Relaxed structures from a DFT study of GaAs (F-43m) with Mg on 3.7% of the Ga sites (8.1×10²⁰ cm⁻³); periodic array of neutral dopants, at the undoped r2SCAN lattice

They can include metastable forms, forms that only their symmetry keeps from distorting, and reference structures, such as a clean host or a free molecule. Many lattices were held, and may come from another functional.

A doped cell (Ga26MgAs27), relaxed in r2SCAN on the undoped crystal's lattice:
{"group": "F-43m", "cell": {"a": 17.004}, "sites": [["As", "4c", 0.25, 0.25, 0.25], ["As", "16e", 0.0833, 0.0833, 0.5833], ["As", "16e", 0.0857, 0.0857, 0.9143], ["As", "24g", 0.0832, 0.25, 0.75], ["As", "48h", 0.0834, 0.0834, 0.2495], ["Ga", "16e", 0.1666, 0.1666, 0.3334], ["Ga", "16e", 0.1667, 0.1667, 0.6667], ["Ga", "24f", 0, 0, 0.3328], ["Ga", "48h", 0.0014, 0.1667, 0.8333], ["Mg", "4a", 0, 0, 0]]}
